Relaxed structures: Rb3NbO4

Biaxial strain was applied to Rb3NbO4 in the (100) plane. Positive strain is tensile. Indices refer to the conventional cell of the ordered crystal (I-42m). The atoms and the rest of the lattice relaxed, so that the only stress is the imposed one.

Rb3NbO4 (I-42m), relaxed in PBEsol (Quantum ESPRESSO):
{"group": "I-42m", "cell": {"a": 5.881, "c": 11.035}, "sites": [["Nb", "2b", 0, 0, 0.5], ["O", "8i", 0.1831, 0.1831, 0.5966], ["Rb", "2a", 0, 0, 0], ["Rb", "4d", 0, 0.5, 0.25]]}

Rb3NbO4 (I-42m), relaxed in r2SCAN (VASP):
{"group": "I-42m", "cell": {"a": 5.937, "c": 11.076}, "sites": [["Nb", "2b", 0, 0, 0.5], ["O", "8i", 0.1817, 0.1817, 0.5961], ["Rb", "2a", 0, 0, 0], ["Rb", "4d", 0, 0.5, 0.25]]}

Rb3NbO4 (I-42m), relaxed in vdW-DF-C09 (SIESTA):
{"group": "I-42m", "cell": {"a": 5.928, "c": 10.834}, "sites": [["Nb", "2b", 0, 0, 0.5], ["O", "8i", 0.1837, 0.1837, 0.5979], ["Rb", "2a", 0, 0, 0], ["Rb", "4d", 0, 0.5, 0.25]]}

Rb3NbO4 (I-42m), +1.5% biaxial strain in the (100) plane, relaxed in HSE06 (VASP):
{"group": "I222", "cell": {"a": 5.843, "b": 6.038, "c": 11.295}, "sites": [["Nb", "2c", 0, 0, 0.5], ["O", "8k", 0.1812, 0.1783, 0.5947], ["Rb", "2a", 0, 0, 0], ["Rb", "4j", 0, 0.5, 0.2516]]}

Rb3NbO4 (I-42m), +1.5% biaxial strain in the (100) plane, relaxed in PBEsol (Quantum ESPRESSO):
{"group": "I222", "cell": {"a": 5.771, "b": 5.97, "c": 11.2}, "sites": [["Nb", "2c", 0, 0, 0.5], ["O", "8k", 0.1844, 0.1814, 0.5959], ["Rb", "2a", 0, 0, 0], ["Rb", "4j", 0, 0.5, 0.2518]]}

Rb3NbO4 (I-42m), +1.5% biaxial strain in the (100) plane, relaxed in r2SCAN (VASP):
{"group": "I222", "cell": {"a": 5.823, "b": 6.026, "c": 11.241}, "sites": [["Nb", "2c", 0, 0, 0.5], ["O", "8k", 0.1831, 0.18, 0.5954], ["Rb", "2a", 0, 0, 0], ["Rb", "4j", 0, 0.5, 0.252]]}

Rb3NbO4 (I-42m), +1.5% biaxial strain in the (100) plane, relaxed in vdW-DF-C09 (SIESTA):
{"group": "I222", "cell": {"a": 5.805, "b": 6.014, "c": 11.008}, "sites": [["Nb", "2c", 0, 0, 0.5], ["O", "8k", 0.1853, 0.1821, 0.5972], ["Rb", "2a", 0, 0, 0], ["Rb", "4j", 0, 0.5, 0.2523]]}

Rb3NbO4 (I-42m), +3% biaxial strain in the (100) plane, relaxed in HSE06 (VASP):
{"group": "I222", "cell": {"a": 5.737, "b": 6.127, "c": 11.462}, "sites": [["Nb", "2c", 0, 0, 0.5], ["O", "8k", 0.1825, 0.1767, 0.594], ["Rb", "2a", 0, 0, 0], ["Rb", "4j", 0, 0.5, 0.2527]]}

Rb3NbO4 (I-42m), +3% biaxial strain in the (100) plane, relaxed in PBEsol (Quantum ESPRESSO):
{"group": "I222", "cell": {"a": 5.66, "b": 6.058, "c": 11.366}, "sites": [["Nb", "2c", 0, 0, 0.5], ["O", "8k", 0.1858, 0.1799, 0.5953], ["Rb", "2a", 0, 0, 0], ["Rb", "4j", 0, 0.5, 0.253]]}

Rb3NbO4 (I-42m), +3% biaxial strain in the (100) plane, relaxed in r2SCAN (VASP):
{"group": "I222", "cell": {"a": 5.703, "b": 6.115, "c": 11.407}, "sites": [["Nb", "2c", 0, 0, 0.5], ["O", "8k", 0.1847, 0.1785, 0.5948], ["Rb", "2a", 0, 0, 0], ["Rb", "4j", 0, 0.5, 0.2536]]}

Rb3NbO4 (I-42m), +3% biaxial strain in the (100) plane, relaxed in vdW-DF-C09 (SIESTA):
{"group": "I222", "cell": {"a": 5.685, "b": 6.103, "c": 11.17}, "sites": [["Nb", "2c", 0, 0, 0.5], ["O", "8k", 0.1868, 0.1806, 0.5966], ["Rb", "2a", 0, 0, 0], ["Rb", "4j", 0, 0.5, 0.254]]}

Rb3NbO4 (I-42m), +4.5% biaxial strain in the (100) plane, relaxed in HSE06 (VASP):
{"group": "I222", "cell": {"a": 5.63, "b": 6.216, "c": 11.629}, "sites": [["Nb", "2c", 0, 0, 0.5], ["O", "8k", 0.1838, 0.1753, 0.5932], ["Rb", "2a", 0, 0, 0], ["Rb", "4j", 0, 0.5, 0.2532]]}

Rb3NbO4 (I-42m), +4.5% biaxial strain in the (100) plane, relaxed in PBEsol (Quantum ESPRESSO):
{"group": "I222", "cell": {"a": 5.544, "b": 6.146, "c": 11.531}, "sites": [["Nb", "2c", 0, 0, 0.5], ["O", "8k", 0.1874, 0.1784, 0.5946], ["Rb", "2a", 0, 0, 0], ["Rb", "4j", 0, 0.5, 0.2539]]}

Rb3NbO4 (I-42m), +4.5% biaxial strain in the (100) plane, relaxed in r2SCAN (VASP):
{"group": "I222", "cell": {"a": 5.581, "b": 6.204, "c": 11.573}, "sites": [["Nb", "2c", 0, 0, 0.5], ["O", "8k", 0.1863, 0.177, 0.5941], ["Rb", "2a", 0, 0, 0], ["Rb", "4j", 0, 0.5, 0.2548]]}

Rb3NbO4 (I-42m), +4.5% biaxial strain in the (100) plane, relaxed in vdW-DF-C09 (SIESTA):
{"group": "I222", "cell": {"a": 5.553, "b": 6.192, "c": 11.333}, "sites": [["Nb", "2c", 0, 0, 0.5], ["O", "8k", 0.1885, 0.1792, 0.596], ["Rb", "2a", 0, 0, 0], ["Rb", "4j", 0, 0.5, 0.2555]]}

Rb3NbO4 (I-42m), +4.5% biaxial strain in the (100) plane, other dimensions held, relaxed in HSE06 (VASP):
{"group": "I222", "cell": {"a": 5.949, "b": 6.216, "c": 11.629}, "sites": [["Nb", "2c", 0, 0, 0.5], ["O", "8k", 0.1777, 0.1737, 0.5928], ["Rb", "2a", 0, 0, 0], ["Rb", "4j", 0, 0.5, 0.2505]]}

Rb3NbO4 (I-42m), +4.5% biaxial strain in the (100) plane, other dimensions held, relaxed in PBEsol (Quantum ESPRESSO):
{"group": "I222", "cell": {"a": 5.881, "b": 6.146, "c": 11.531}, "sites": [["Nb", "2c", 0, 0, 0.5], ["O", "8k", 0.1807, 0.1768, 0.594], ["Rb", "2a", 0, 0, 0], ["Rb", "4j", 0, 0.5, 0.2508]]}

Rb3NbO4 (I-42m), +4.5% biaxial strain in the (100) plane, other dimensions held, relaxed in r2SCAN (VASP):
{"group": "I222", "cell": {"a": 5.937, "b": 6.204, "c": 11.573}, "sites": [["Nb", "2c", 0, 0, 0.5], ["O", "8k", 0.1793, 0.1754, 0.5936], ["Rb", "2a", 0, 0, 0], ["Rb", "4j", 0, 0.5, 0.2512]]}

Rb3NbO4 (I-42m), +4.5% biaxial strain in the (100) plane, other dimensions held, relaxed in vdW-DF-C09 (SIESTA):
{"group": "I222", "cell": {"a": 5.925, "b": 6.192, "c": 11.333}, "sites": [["Nb", "2c", 0, 0, 0.5], ["O", "8k", 0.1812, 0.1775, 0.5956], ["Rb", "2a", 0, 0, 0], ["Rb", "4j", 0, 0.5, 0.2515]]}
